Relaxed structures: ScS

In ScS, a fraction x of the Sc atoms was replaced by Mn. Every composition used one cell of 6 atoms with 3 of these sites, and the atoms and the lattice relaxed.

ScS (Immm), relaxed in PBEsol (VASP):
{"group": "Immm", "cell": {"a": 3.642, "b": 3.647, "c": 5.149}, "sites": [["S", "2a", 0, 0, 0], ["Sc", "2c", 0, 0, 0.5]]}

MnS (I4/mmm), spin-polarized, relaxed in PBEsol (VASP):
{"group": "I4/mmm", "cell": {"a": 3.496, "c": 4.955}, "sites": [["Mn", "2b", 0, 0, 0.5], ["S", "2a", 0, 0, 0]]}
